Relaxed structures: ZnCd4S4Se

A uniaxial stress strained ZnCd4S4Se along [010]. Positive strain is tensile. Indices refer to the conventional cell of the ordered crystal (P1). On the tetragonal axes of the simpler crystal in which Zn and Cd aren't told apart, [010] is of the type <111>. The atoms and the rest of the lattice relaxed, so that the only stress is the imposed one.

ZnCd4S4Se (P1), -0.5% uniaxial strain along [010], relaxed in HSE06 (VASP):
10
Lattice="4.7219 5.3481 0.0005 -7.1037 0.0067 0.0087 1.1831 -2.6695 6.5454" pbc="T T T"
S -2.411 0.631 0.544
Cd 1.175 3.803 1.234
S -1.213 4.278 1.956
Cd -2.347 2.097 2.63
Se 2.325 2.777 3.386
Cd 1.175 0.468 3.965
S -1.245 0.952 4.629
Zn -2.375 -1.003 5.304
S 2.487 -0.574 5.887
Cd -1.207 2.675 6.514

ZnCd4S4Se (P1), -0.5% uniaxial strain along [010], relaxed in PBEsol (VASP):
10
Lattice="4.6718 5.2947 -0.0009 -7.0299 0.0081 0.0101 1.17 -2.6441 6.4814" pbc="T T T"
S -2.388 0.631 0.533
Cd 1.163 3.768 1.217
S -1.203 4.235 1.936
Cd -2.322 2.073 2.606
Se 2.298 2.755 3.358
Cd 1.164 0.46 3.927
S -1.234 0.936 4.586
Zn -2.353 -0.99 5.256
S 2.465 -0.573 5.83
Cd -1.199 2.648 6.447

ZnCd4S4Se (P1), -0.5% uniaxial strain along [010], relaxed in r2SCAN (VASP):
10
Lattice="4.7054 5.3366 -0.0001 -7.0831 0.0104 0.0101 1.1797 -2.6652 6.532" pbc="T T T"
S -2.408 0.641 0.535
Cd 1.173 3.799 1.227
S -1.213 4.272 1.951
Cd -2.342 2.093 2.629
Se 2.313 2.779 3.387
Cd 1.172 0.466 3.96
S -1.248 0.939 4.624
Zn -2.37 -1.002 5.296
S 2.49 -0.577 5.874
Cd -1.209 2.672 6.496

ZnCd4S4Se (P1), -1% uniaxial strain along [010], relaxed in HSE06 (VASP):
10
Lattice="4.692 5.3523 -0.0096 -7.068 0.0148 0.0188 1.1708 -2.6799 6.5558" pbc="T T T"
S -2.402 0.635 0.55
Cd 1.166 3.807 1.23
S -1.218 4.286 1.959
Cd -2.34 2.101 2.635
Se 2.302 2.779 3.388
Cd 1.166 0.464 3.967
S -1.248 0.953 4.638
Zn -2.368 -1.005 5.317
S 2.464 -0.581 5.894
Cd -1.211 2.676 6.522

ZnCd4S4Se (P1), -1% uniaxial strain along [010], relaxed in PBEsol (VASP):
10
Lattice="4.6421 5.2993 -0.0109 -6.9946 0.0162 0.02 1.1579 -2.6547 6.492" pbc="T T T"
S -2.38 0.636 0.538
Cd 1.154 3.773 1.214
S -1.208 4.244 1.939
Cd -2.314 2.077 2.612
Se 2.275 2.757 3.36
Cd 1.155 0.456 3.929
S -1.238 0.937 4.595
Zn -2.346 -0.993 5.268
S 2.442 -0.579 5.838
Cd -1.203 2.648 6.456

ZnCd4S4Se (P1), -1% uniaxial strain along [010], relaxed in r2SCAN (VASP):
10
Lattice="4.6753 5.3411 -0.0108 -7.0475 0.0189 0.0208 1.1671 -2.6762 6.5426" pbc="T T T"
S -2.399 0.645 0.541
Cd 1.164 3.804 1.224
S -1.218 4.281 1.954
Cd -2.335 2.097 2.635
Se 2.29 2.781 3.389
Cd 1.162 0.462 3.961
S -1.252 0.94 4.633
Zn -2.363 -1.005 5.309
S 2.466 -0.584 5.882
Cd -1.213 2.672 6.504

ZnCd4S4Se (P1), -1.5% uniaxial strain along [010], relaxed in HSE06 (VASP):
10
Lattice="4.6619 5.3567 -0.0201 -7.0323 0.023 0.029 1.1584 -2.6907 6.5663" pbc="T T T"
S -2.393 0.641 0.555
Cd 1.158 3.811 1.227
S -1.221 4.295 1.961
Cd -2.33 2.105 2.641
Se 2.28 2.78 3.39
Cd 1.156 0.46 3.969
S -1.253 0.953 4.648
Zn -2.363 -1.009 5.329
S 2.44 -0.587 5.902
Cd -1.216 2.675 6.53

ZnCd4S4Se (P1), -1.5% uniaxial strain along [010], relaxed in PBEsol (VASP):
10
Lattice="4.6121 5.3039 -0.0215 -6.9593 0.0247 0.0302 1.1457 -2.6659 6.5026" pbc="T T T"
S -2.371 0.64 0.544
Cd 1.145 3.777 1.21
S -1.213 4.252 1.941
Cd -2.307 2.081 2.617
Se 2.252 2.758 3.362
Cd 1.145 0.451 3.931
S -1.242 0.937 4.605
Zn -2.338 -0.996 5.28
S 2.419 -0.585 5.845
Cd -1.206 2.649 6.464

ZnCd4S4Se (P1), -1.5% uniaxial strain along [010], relaxed in r2SCAN (VASP):
10
Lattice="4.6451 5.3459 -0.0217 -7.012 0.0274 0.0316 1.1542 -2.6874 6.5531" pbc="T T T"
S -2.391 0.65 0.546
Cd 1.155 3.808 1.221
S -1.223 4.29 1.957
Cd -2.327 2.1 2.64
Se 2.267 2.783 3.391
Cd 1.153 0.457 3.962
S -1.256 0.94 4.643
Zn -2.358 -1.008 5.321
S 2.442 -0.59 5.89
Cd -1.218 2.672 6.512

ZnCd4S4Se (P1), -1.5% uniaxial strain along [010], other dimensions held, relaxed in HSE06 (VASP):
10
Lattice="4.6805 5.344 0.0103 -7.0323 -0.0014 -0.001 1.1771 -2.6594 6.5354" pbc="T T T"
S -2.39 0.631 0.543
Cd 1.177 3.797 1.233
S -1.199 4.272 1.956
Cd -2.311 2.089 2.623
Se 2.303 2.782 3.39
Cd 1.177 0.469 3.956
S -1.229 0.952 4.623
Zn -2.344 -1.002 5.292
S 2.463 -0.565 5.884
Cd -1.178 2.669 6.499

ZnCd4S4Se (P1), -1.5% uniaxial strain along [010], other dimensions held, relaxed in PBEsol (VASP):
10
Lattice="4.6307 5.2902 0.0088 -6.9593 0.0002 0.0002 1.1643 -2.6341 6.4707" pbc="T T T"
S -2.367 0.63 0.532
Cd 1.164 3.762 1.216
S -1.19 4.228 1.935
Cd -2.288 2.064 2.599
Se 2.275 2.759 3.362
Cd 1.165 0.46 3.918
S -1.218 0.937 4.579
Zn -2.319 -0.988 5.242
S 2.442 -0.563 5.827
Cd -1.169 2.642 6.432

ZnCd4S4Se (P1), -1.5% uniaxial strain along [010], other dimensions held, relaxed in r2SCAN (VASP):
10
Lattice="4.6643 5.3324 0.0104 -7.0119 0.0021 -0.0003 1.1743 -2.6547 6.5216" pbc="T T T"
S -2.387 0.641 0.533
Cd 1.175 3.794 1.227
S -1.2 4.266 1.952
Cd -2.306 2.083 2.621
Se 2.291 2.783 3.391
Cd 1.175 0.466 3.951
S -1.231 0.94 4.617
Zn -2.337 -1 5.28
S 2.466 -0.567 5.873
Cd -1.179 2.665 6.481
